Crystal record: AgBO2 (C2/c)

This crystal was modelled from AgBO2 (C2/m) by relaxing it anew from a structure of space group C2/c.

VASP relaxed the cell in r2SCAN+rVV10, with PBE PAW potentials (B, O, Ag), a 520 eV cutoff, Gaussian smearing of 0.02 eV. That geometry also served for G0W0@r2SCAN (VASP).

Computing times, on virtual CPUs of a shared Intel Xeon server
Method | k-points | One run
r2SCAN+rVV10 (VASP) | 5×5×6 | 3.2 min on 1 CPU
r2SCANh (VASP) | 3×3×4 | 11 min on 2 CPUs
HSE06 (VASP) | 3×3×4 | 7.1 min on 2 CPUs
G0W0@r2SCAN (VASP) | 3×3×4 | 7.3 min on 16 CPUs
evGW@r2SCAN (VASP) | 3×3×4 | 12 min on 16 CPUs
G0W0+BSE (VASP) | 6×6×8 | 23 min on 16 CPUs
One run is the wall time to compute the 8-atom cell from scratch, at fixed geometry with those k-points, plus any analysis of its bands, orbitals and charges, which differs between methods. Semilocal runs correct the energies, forces and stresses of r2SCANh (VASP) and HSE06 (VASP) for a coarse k-mesh, and a single run's time leaves them out. The time of a method with +BSE in its name includes its semilocal bands and screening, but not the run whose gap it borrows.

The G0W0@r2SCAN gap is rough, as its basis and k-mesh aren't fully converged. For the thermal conductivity, force constants were fitted to randomly displaced supercells, with k-meshes of their own, for the phonons' Boltzmann equation with three-phonon, four-phonon and isotope scattering. The crystal is perfect, ordered and at its 0 K volume, and conduction and scattering by electrons are left out. With r2SCAN or PBEsol, half of about 90 measured crystals came within a fifth and nine in ten within a factor of 2, not counting the softest and most anharmonic, for which no value is given. Where no program gave Born charges under r2SCAN, PBEsol's were used, which in eleven tests changed a value by up to 4%. In about ten layered crystals, r2SCAN with dispersion was typically 40% too high along the layers, and 0.8 to 2.2 times the measured value across them.

The crystal is monoclinic (C2/c). Its primitive cell in extended XYZ format, in Å:
8
Lattice="3.1253 -4.0648 -0.0235 3.1253 4.0648 -0.0235 -1.4059 0 3.784" pbc="T T T"
B 2.774 0.019 0.922
B 2.071 -0.019 2.814
O 3.135 -0.77 2.127
O 1.709 0.77 1.61
O 1.006 -0.77 3.502
O 3.838 0.77 0.235
Ag 2.774 -3.054 0.922
Ag 2.071 3.054 2.814

Property | r2SCAN+rVV10 | G0W0@r2SCAN
Band gap (eV) | 1.95 | 3.58
Formation energy (eV/atom) | −1.648 | n/a
Volume per atom (Å³) | 11.98 | n/a
Mean lattice thermal conductivity at 300 K (W/(m K)) | 17.3 | n/a

In r2SCAN+rVV10 the gap is indirect; the valence edge is mainly Ag d and O p; the conduction edge is mainly Ag d and Ag s. evGW@r2SCAN tends to overestimate gaps. The self-consistent evGW@r2SCAN in the program VASP gives a band gap of 4.19 eV. Excitons were added by the Bethe-Salpeter equation (G0W0+BSE, in VASP), on r2SCAN bands moved rigidly to the gap of G0W0@r2SCAN. The equation's k-mesh and limited bands can put its refractive index 5% off, or 10% near the absorption edge. Too narrow a borrowed gap puts the excitons too low by as much, and an index too high. In G0W0+BSE, the mean refractive index at 589 nm is 1.96.

At 0 K, r2SCAN+rVV10 finds no imaginary vibration at the zone centre.